Hexagonal NbSbSe2 from first principles

This crystal was modelled from NbInSe2 (P-6m2) by replacing In by Sb.

We optimised the atoms and lattice with plane-wave PBEsol in VASP, keeping the symmetry. For comparison we relaxed it with the machine-learned potential PET-OMAD-S.

Computing times, on virtual CPUs of a shared server
Method | k-points | One run
PBEsol (VASP) | 14×14×5 | 2.1 min on 1 CPU
PET-OMAD-S | n/a | under 1 s on 1 CPU
One run is the wall time to compute the 4-atom cell from scratch, at fixed geometry with those k-points, plus any analysis of its bands, orbitals and charges, which differs between methods.

A machine-learned potential finds that this structure, once disturbed, distorts and gains at least 19 meV per atom. The density of states is a broadened average over interpolated bands, and can be 20% or more from the value at the Fermi level itself. The Fermi velocity is from interpolated bands, which at times puts it 10 to 20% too low.

{"space_group": "P-6m2 (No. 187)", "abc_angstrom": [3.411, 3.411, 9.021], "angles": [90, 90, 120], "sites": [["Se", "2i", 0.6667, 0.3333, 0.3164], ["Nb", "1b", 0, 0, 0.5], ["Sb", "1e", 0.6667, 0.3333, 0]]}

At 0 K, PET-OMAD-S finds it unstable, with imaginary vibration in a supercell of 64 atoms (down to 48i cm⁻¹).

Formation energy (eV/atom): PBEsol gives −0.629, PET-OMAD-S gives −0.644
Volume per atom (Å³): PBEsol gives 22.73, PET-OMAD-S gives 22.77
Bulk modulus (GPa): PET-OMAD-S gives 73
Density of states at E_F (states/eV per atom): PBEsol gives 0.36
Mean Fermi velocity (10⁵ m/s): PBEsol gives 6.1

It has no band gap in PBEsol, and the states at the Fermi level are mainly Nb d and Sb p. Local-orbital BLYP in the program SIESTA disagrees on the volume per atom, giving 26.11 Å³.